Relaxed structures: Cs2NaYF6

In Cs2NaYF6, every Y atom was replaced by In, La or Bi. Each began in the structure of Cs2NaYF6, and the atoms and the lattice relaxed within its symmetry.

Cs2NaInF6 (Fm-3m), relaxed in PBE (VASP):
{"group": "Fm-3m", "cell": {"a": 9.067}, "sites": [["Cs", "8c", 0.25, 0.25, 0.25], ["F", "24e", 0, 0, 0.2344], ["In", "4a", 0, 0, 0], ["Na", "4b", 0, 0, 0.5]]}

Cs2NaLaF6 (Fm-3m), relaxed in PBE (VASP):
{"group": "Fm-3m", "cell": {"a": 9.414}, "sites": [["Cs", "8c", 0.25, 0.25, 0.25], ["F", "24e", 0, 0, 0.2474], ["La", "4a", 0, 0, 0], ["Na", "4b", 0, 0, 0.5]]}

Cs2NaBiF6 (Fm-3m), relaxed in PBE (VASP):
{"group": "Fm-3m", "cell": {"a": 9.34}, "sites": [["Bi", "4a", 0, 0, 0], ["Cs", "8c", 0.25, 0.25, 0.25], ["F", "24e", 0, 0, 0.2452], ["Na", "4b", 0, 0, 0.5]]}

Cs2NaBiF6 (Fm-3m), held on the lattice of Cs2NaYF6, relaxed in PBE (VASP):
{"group": "Fm-3m", "cell": {"a": 9.189}, "sites": [["Bi", "4a", 0, 0, 0], ["Cs", "8c", 0.25, 0.25, 0.25], ["F", "24e", 0, 0, 0.2479], ["Na", "4b", 0, 0, 0.5]]}
